Relaxed structures: Mn3Fe4

Films of Mn3Fe4 were cut with (100) or (110) faces. Each has the bulk's composition, and bare surfaces. Indices refer to the conventional cell of the ordered crystal (C2/m). On the cubic axes of the simpler crystal in which Mn and Fe aren't told apart, (100) is of the type {211} and (110) is of the type {431}. The in-plane lattice was held at the bulk's, and all atoms relaxed.

Mn3Fe4 (C2/m), spin-polarized, relaxed in r2SCAN (doubtful):
{"group": "C2/m", "cell": {"a": 17.528, "b": 4.142, "c": 2.573, "beta": 97.33}, "sites": [["Fe", "4i", 0.0703, 0.5, 0.4685], ["Fe", "4i", 0.1405, 0, 0.7198], ["Mn", "2a", 0, 0, 0], ["Mn", "4i", 0.208, 0.5, 0.2196]]}

The (100) surface of Mn3Fe4 (C2/m), 8.0 Å film, spin-polarized, relaxed in PBEsol:
7
Lattice="3.9138 0 0 0 2.386 0 0 0 19.9274" pbc="T T F"
Mn 0 1.672 6.598
Fe 1.957 0.722 7.688
Fe 0 2.357 8.846
Mn 1.957 1.507 9.964
Fe 0 0.658 11.081
Fe 1.957 2.292 12.239
Mn 0 1.343 13.329

The (100) surface of Mn3Fe4 (C2/m), 8.0 Å film, spin-polarized, relaxed in r2SCAN (doubtful):
7
Lattice="3.9975 0 0 0 2.472 0 0 0 19.9274" pbc="T T F"
Mn 0 1.739 6.27
Fe 1.999 0.688 7.497
Fe 0 0.118 8.687
Mn 1.999 1.562 9.964
Fe 0 0.533 11.241
Fe 1.999 2.435 12.43
Mn 0 1.384 13.658
